Relaxed structures from a DFT study of Y on Al's site in AlP (F-43m); neutral

They can include metastable forms, forms that only their symmetry keeps from distorting, and reference structures, such as a clean host or a free molecule. Many lattices were held, and may come from another functional.

A supercell with the defect (31 Al, 32 P and 1 Y atoms), relaxed in r2SCAN:
64
Lattice="0 10.945 0 -10.945 0 0 0 0 10.945" pbc="T T T"
Al -8.164 2.773 0.006
Al -10.944 5.465 0.002
Al -5.471 5.466 0.002
Al -2.779 8.158 0.006
Y -10.944 10.939 0.002
Al -5.471 10.938 0.002
P -4.103 1.362 1.37
P -6.815 4.122 1.377
P -1.368 4.097 1.37
P -9.575 6.834 1.37
P -4.128 6.809 1.377
P -6.84 9.569 1.37
P -9.421 1.516 1.524
P -1.521 9.416 1.524
Al -5.469 2.731 2.74
Al -8.205 5.468 2.74
Al -2.737 5.463 2.74
Al -5.474 8.2 2.74
Al -10.939 2.773 2.782
Al -0.003 8.158 2.781
Al -8.164 10.943 2.782
Al -2.779 10.934 2.781
P -6.815 1.369 4.13
P -1.367 1.362 4.106
P -9.568 4.122 4.131
P -4.103 4.097 4.106
P -6.839 6.833 4.106
P -1.375 6.809 4.13
P -9.575 9.569 4.106
P -4.128 9.563 4.13
Al -8.206 2.731 5.477
Al -2.737 2.731 5.472
Al -10.944 5.466 5.474
Al -5.471 5.465 5.474
Al -8.205 8.2 5.471
Al -2.737 8.2 5.477
Al -10.944 10.938 5.474
Al -5.471 10.938 5.474
P -9.575 1.362 6.842
P -4.128 1.369 6.818
P -6.839 4.097 6.842
P -1.374 4.122 6.817
P -9.568 6.809 6.818
P -4.104 6.833 6.842
P -6.815 9.562 6.818
P -1.368 9.569 6.842
Al -5.474 2.731 8.208
Al -0.003 2.773 8.166
Al -8.205 5.463 8.208
Al -2.737 5.468 8.208
Al -10.939 8.158 8.167
Al -5.469 8.2 8.208
Al -8.164 10.933 8.166
Al -2.779 10.942 8.167
P -1.521 1.516 9.424
P -9.422 9.416 9.424
P -6.84 1.362 9.578
P -9.575 4.097 9.578
P -4.128 4.122 9.571
P -6.815 6.809 9.571
P -1.368 6.834 9.578
P -4.103 9.569 9.578
Al -2.779 2.773 10.942
Al -8.164 8.158 10.942

A supercell with the defect (107 Al, 108 P and 1 Y atoms), relaxed in r2SCAN:
216
Lattice="0 16.4175 0 -16.4175 0 0 0 0 16.4175" pbc="T T T"
Al -10.944 0 0
Al -5.474 0 0
Al -8.209 2.738 0
Al -13.629 2.788 0.008
Al -5.495 5.495 0.003
Al 0 5.474 0
Al -13.679 8.209 0
Al -8.208 8.209 0
Al -2.738 8.209 0
Al -10.922 10.922 0.003
Al 0 10.944 0
Al -2.787 13.631 0.007
Al -8.209 13.68 0
P -9.577 1.368 1.369
P -4.106 1.369 1.37
P -12.273 4.144 1.375
P -6.844 4.107 1.37
P -1.37 4.105 1.37
P -15.049 6.841 1.369
P -4.107 6.844 1.37
P -9.566 6.851 1.374
P -12.31 9.573 1.37
P -6.851 9.567 1.374
P -1.369 9.576 1.369
P -15.048 12.312 1.37
P -9.574 12.31 1.37
P -4.143 12.274 1.375
P -12.313 15.048 1.37
P -6.841 15.049 1.369
P -14.89 1.528 1.53
P -1.525 14.893 1.525
Al -8.209 0 2.738
Al -10.935 2.741 2.741
Al -5.476 2.738 2.738
Al -13.676 5.482 2.741
Al -8.207 5.475 2.74
Al -2.738 5.476 2.738
Al -10.942 8.21 2.74
Al -5.475 8.208 2.74
Al 0 8.209 2.738
Al -13.68 10.941 2.738
Al -8.21 10.943 2.74
Al -2.741 10.936 2.741
Al -10.942 13.68 2.738
Al -5.481 13.676 2.741
Al -13.629 0.007 2.789
Al -16.411 2.788 2.789
Al -0.007 13.631 2.787
Al -2.787 16.41 2.787
P -12.273 1.375 4.145
P -6.844 1.37 4.107
P -1.37 1.369 4.106
P -15.043 4.144 4.145
P -9.572 4.109 4.109
P -4.105 4.105 4.105
P -12.308 6.845 4.109
P -6.841 6.841 4.108
P -1.37 6.844 4.107
P -15.048 9.573 4.107
P -9.577 9.577 4.108
P -4.109 9.573 4.109
P -12.313 12.313 4.105
P -6.845 12.308 4.109
P -1.375 12.274 4.143
P -15.048 15.048 4.106
P -9.574 15.047 4.107
P -4.143 15.043 4.143
Al -5.495 0.002 5.495
Al 0 0 5.474
Al -13.676 2.741 5.482
Al -8.207 2.74 5.475
Al -2.738 2.738 5.476
Al -10.942 5.475 5.475
Al -5.473 5.473 5.473
Al -0.003 5.495 5.495
Al -13.677 8.21 5.475
Al -8.209 8.209 5.474
Al -2.74 8.208 5.475
Al -16.415 10.923 5.495
Al -10.944 10.945 5.473
Al -5.475 10.943 5.475
Al -13.68 13.68 5.476
Al -8.21 13.678 5.475
Al -2.741 13.676 5.481
Al -10.922 16.415 5.495
P -15.049 1.369 6.841
P -4.107 1.37 6.844
P -12.308 4.109 6.845
P -6.841 4.108 6.841
P -1.37 4.107 6.844
P -9.576 6.842 6.842
P -4.108 6.841 6.841
P -12.31 9.577 6.841
P -6.842 9.576 6.842
P -15.048 12.31 6.844
P -9.577 12.31 6.841
P -4.109 12.308 6.845
P -12.31 15.047 6.844
P -1.369 15.049 6.841
P -9.566 1.374 6.851
P -15.044 6.851 6.851
P -1.374 9.567 6.851
P -6.851 15.044 6.851
Al -13.679 0 8.209
Al -8.208 0 8.208
Al -2.738 0 8.209
Al -10.943 2.74 8.21
Al -5.475 2.74 8.207
Al 0 2.738 8.209
Al -13.677 5.475 8.21
Al -8.209 5.474 8.209
Al -2.74 5.475 8.207
Al -10.943 8.209 8.209
Al -5.474 8.209 8.209
Al 0 8.209 8.208
Al -13.677 10.943 8.207
Al -8.209 10.944 8.209
Al -2.74 10.943 8.21
Al -10.942 13.678 8.207
Al -5.475 13.678 8.21
Al 0 13.68 8.209
P -12.311 1.37 9.574
P -6.851 1.374 9.566
P -1.369 1.368 9.577
P -15.047 4.107 9.574
P -9.577 4.107 9.577
P -4.109 4.109 9.572
P -12.31 6.84 9.577
P -6.842 6.842 9.576
P -1.374 6.851 9.566
P -15.044 9.566 9.566
P -9.576 9.575 9.576
P -4.108 9.577 9.577
P -12.308 12.308 9.572
P -6.841 12.31 9.577
P -1.37 12.31 9.574
P -15.049 15.049 9.577
P -9.566 15.044 9.566
P -4.107 15.047 9.574
Al -10.922 0.003 10.922
Al 0 0 10.944
Al -13.68 2.738 10.942
Al -8.21 2.74 10.943
Al -2.741 2.741 10.936
Al -16.415 5.495 10.922
Al -10.945 5.473 10.945
Al -5.475 5.475 10.942
Al -13.677 8.207 10.943
Al -8.209 8.209 10.943
Al -2.74 8.21 10.942
Al -10.942 10.943 10.942
Al -5.473 10.945 10.944
Al -0.003 10.922 10.922
Al -13.676 13.676 10.936
Al -8.207 13.678 10.942
Al -2.738 13.68 10.942
Al -5.495 16.415 10.922
P -15.048 1.369 12.313
P -9.574 1.37 12.311
P -4.144 1.375 12.273
P -12.313 4.104 12.313
P -6.845 4.109 12.308
P -1.375 4.144 12.273
P -15.047 6.844 12.311
P -9.577 6.84 12.31
P -4.109 6.845 12.308
P -12.308 9.572 12.308
P -6.841 9.577 12.31
P -1.37 9.573 12.31
P -15.043 12.273 12.273
P -9.572 12.308 12.308
P -4.105 12.313 12.313
P -12.273 15.043 12.273
P -6.844 15.047 12.31
P -1.37 15.048 12.313
Al -2.789 0.007 13.629
Al -0.008 2.788 13.629
Al -16.411 13.629 13.629
Al -13.629 16.41 13.629
Al -8.209 0 13.679
Al -10.942 2.738 13.68
Al -5.482 2.741 13.676
Al -13.68 5.476 13.68
Al -8.21 5.475 13.677
Al -2.741 5.482 13.676
Al -10.943 8.207 13.677
Al -5.475 8.21 13.677
Al 0 8.209 13.679
Al -13.676 10.936 13.676
Al -8.207 10.943 13.677
Al -2.738 10.941 13.68
Al -10.935 13.676 13.676
Al -5.476 13.68 13.68
P -1.53 1.528 14.89
P -14.89 14.887 14.89
P -12.313 1.369 15.048
P -6.841 1.369 15.049
P -15.048 4.104 15.048
P -9.574 4.107 15.047
P -4.144 4.144 15.043
P -12.311 6.844 15.047
P -1.369 6.841 15.049
P -6.851 6.851 15.044
P -15.049 9.576 15.049
P -9.566 9.566 15.044
P -4.107 9.573 15.048
P -12.273 12.273 15.043
P -6.844 12.31 15.048
P -1.37 12.312 15.048
P -9.577 15.049 15.049
P -4.106 15.048 15.048
Y -16.413 0.004 16.413
Al -2.789 2.788 16.411
Al -10.922 5.495 16.415
Al -5.495 10.923 16.415
Al -13.629 13.629 16.411

A supercell with the defect (31 Al, 32 P and 1 Y atoms), relaxed in HSE06 with r2SCAN's correction to the forces for the k-mesh:
64
Lattice="0 10.9393 0 -10.9393 0 0 0 0 10.9393" pbc="T T T"
Al -5.469 0 -0.001
Y -0.001 -0.001 0.002
Al -8.159 2.78 0.004
Al -5.469 5.47 -0.001
Al 0.001 5.47 -0.001
Al -2.779 8.16 0.004
P -4.102 1.367 1.368
P -6.813 4.126 1.376
P -1.368 4.102 1.368
P -9.572 6.837 1.368
P -4.127 6.812 1.376
P -6.838 9.571 1.368
P -9.419 1.52 1.52
P -1.522 9.417 1.522
Al -5.467 2.737 2.736
Al -8.202 5.473 2.736
Al -2.736 5.467 2.736
Al -5.472 8.203 2.736
Al -8.16 0.005 2.778
Al -10.934 2.78 2.779
Al -0.004 8.16 2.779
Al -2.779 10.936 2.779
P -6.813 1.375 4.127
P -1.368 1.367 4.102
P -9.565 4.126 4.127
P -4.103 4.102 4.103
P -6.837 6.836 4.103
P -1.376 6.812 4.128
P -9.572 9.571 4.102
P -4.128 9.564 4.128
Al -5.469 0.001 5.469
Al 0.001 0 5.469
Al -8.202 2.737 5.472
Al -2.736 2.737 5.467
Al -5.469 5.47 5.469
Al 0.001 5.47 5.469
Al -8.202 8.203 5.466
Al -2.736 8.203 5.472
P -9.572 1.368 6.838
P -4.127 1.375 6.813
P -6.837 4.102 6.837
P -1.376 4.126 6.813
P -9.565 6.812 6.813
P -4.103 6.836 6.837
P -6.813 9.564 6.813
P -1.368 9.571 6.838
Al -2.778 0.005 8.16
Al -5.472 2.737 8.202
Al -0.004 2.78 8.159
Al -8.202 5.468 8.202
Al -2.736 5.473 8.202
Al -10.934 8.161 8.16
Al -5.467 8.203 8.202
Al -8.16 10.936 8.16
P -1.52 1.52 9.42
P -9.42 9.42 9.42
P -6.838 1.367 9.572
P -9.572 4.102 9.572
P -4.127 4.126 9.565
P -6.813 6.812 9.565
P -1.368 6.837 9.572
P -4.102 9.571 9.572
Al -2.778 2.78 10.934
Al -8.16 8.161 10.934

A supercell with the defect (31 Al, 32 P and 1 Y atoms), relaxed in PBEsol with r2SCAN's correction to the forces for the k-mesh:
64
Lattice="0 10.9427 0 -10.9427 0 0 0 0 10.9427" pbc="T T T"
Al -5.471 0 0
Y 0 0 0
Al -8.164 2.779 0.002
Al -5.471 5.472 0
Al 0 5.472 0
Al -2.778 8.165 0.002
P -4.104 1.368 1.369
P -6.816 4.126 1.376
P -1.369 4.103 1.369
P -9.575 6.839 1.369
P -4.127 6.815 1.376
P -6.84 9.574 1.369
P -9.427 1.516 1.517
P -1.517 9.426 1.517
Al -5.469 2.738 2.737
Al -8.205 5.474 2.737
Al -2.737 5.47 2.737
Al -5.473 8.206 2.737
Al -8.164 0.002 2.778
Al -10.94 2.779 2.778
Al -0.002 8.165 2.778
Al -2.778 10.941 2.778
P -6.816 1.375 4.127
P -1.369 1.368 4.104
P -9.568 4.126 4.127
P -4.104 4.103 4.104
P -6.839 6.838 4.104
P -1.376 6.815 4.127
P -9.575 9.574 4.104
P -4.127 9.567 4.127
Al -5.471 0 5.471
Al 0 0 5.471
Al -8.205 2.738 5.473
Al -2.737 2.738 5.469
Al -5.471 5.472 5.471
Al 0 5.472 5.471
Al -8.205 8.206 5.469
Al -2.737 8.206 5.473
P -9.575 1.368 6.84
P -4.127 1.375 6.816
P -6.839 4.103 6.839
P -1.376 4.126 6.816
P -9.568 6.815 6.816
P -4.104 6.838 6.839
P -6.816 9.567 6.816
P -1.369 9.574 6.84
Al -2.778 0.002 8.164
Al -5.473 2.738 8.205
Al -0.002 2.779 8.164
Al -8.205 5.47 8.205
Al -2.737 5.474 8.205
Al -10.94 8.165 8.164
Al -5.469 8.206 8.205
Al -8.164 10.941 8.164
P -1.517 1.516 9.427
P -9.427 9.426 9.427
P -6.84 1.368 9.575
P -9.575 4.103 9.575
P -4.127 4.126 9.568
P -6.816 6.815 9.568
P -1.369 6.839 9.575
P -4.104 9.574 9.575
Al -2.778 2.779 10.94
Al -8.164 8.165 10.94
